Crystal record: CsNaPbF6 (P312)

The starting structure is a calculated one from the Alexandria database (agm005072151).

How was it computed?
r2SCAN: meta-GGA DFT (our DFT code), gave the structure
HSE06: hybrid DFT (VASP), at the r2SCAN geometry
PBEsol: plane-wave DFT (our DFT code), relaxed for itself
SevenNet-l3i5: machine-learned potential, relaxed for itself

Computing times, on virtual CPUs of a shared Intel Xeon server
Method | k-points | One run
r2SCAN (our DFT code) | 5×5×4 | 2 min on 1 CPU
PBEsol (our DFT code) | 5×5×4 | 59 s on 1 CPU
SCAN+rVV10 (VASP) | 5×5×4 | not given
r2SCAN+rVV10 (our DFT code) | 5×5×4 | 46 s on 1 CPU
HSE06 (VASP) | 3×3×2 | not given
CAM-B3LYP (our DFT code) | 3×3×2 | 2.1 min on 1 CPU
HSE06+BSE (VASP) | 4×4×4 | not given
SevenNet-l3i5 | n/a | under 1 s on 1 CPU
One run is the wall time to compute the 9-atom cell from scratch, at fixed geometry with those k-points, plus any analysis of its bands, orbitals and charges, which differs between methods. The time of a method with +BSE in its name includes its semilocal bands and screening, but not the run whose gap it borrows.

Spin-orbit coupling is left out of the properties listed below, though the crystal holds Pb.

What does the calculation predict?
Property | r2SCAN | HSE06 | PBEsol | SevenNet-l3i5
Band gap (eV) | 4.52 | 5.75 | 3.83 | n/a
Formation energy (eV/atom) | −2.596 | n/a | −2.400 | −2.459
Volume per atom (Å³) | 21.35 | n/a | 21.38 | 22.49
Mean static permittivity | 4.9 | n/a | 5.2 | n/a
Bulk modulus (GPa) | n/a | n/a | 19 | 16
Harmonic-mean electron mass (m_e) | 1.259 | n/a | 1.238 | n/a
Mean electronic permittivity | 1.96 | n/a | 2.05 | n/a

In r2SCAN the gap is nearly direct; the valence edge is mainly F p; the conduction edge is mainly F p and Pb s. CAM-B3LYP typically makes a semiconductor's gap 2.5 eV too wide. The hybrid CAM-B3LYP in our DFT code disagrees on the band gap, giving 8.89 eV. Excitons were added by the Bethe-Salpeter equation (HSE06+BSE, in VASP), on r2SCAN bands moved rigidly to the gap of HSE06. In tests, such excitons' binding energies lay 10 to 90% above those of published calculations. The ions are held still. In a polar crystal their screening weakens the real binding, at times severalfold if it is well under 1 eV. HSE06's gap is often 1 to 3 eV too narrow in a wide-gap crystal, and about 1 eV in a thin film, which puts the excitons too low by as much, and an index up to 15% too high. In HSE06+BSE, the lowest direct exciton's binding energy is 3.57 eV and the lowest bright exciton's energy is 2.81 eV. The binding energy counts from the smallest direct gap, and that exciton is dark or weak.

What is known of its stability?
At 0 K, r2SCAN finds no imaginary vibration at the zone centre.

Where are the atoms?
The crystal is trigonal, P312 (No. 149), with a = 5.920 Å, c = 6.332 Å. Its sites are F 6l (0.6331, 0.0282, 0.314); Na 1d (1/3, 2/3, 1/2); Cs 1a (0, 0, 0); Pb 1f (2/3, 1/3, 1/2). Cs has 6 F at 3.01 Å; Na has 6 F at 2.30 Å; Pb has 6 F at 2.08 Å.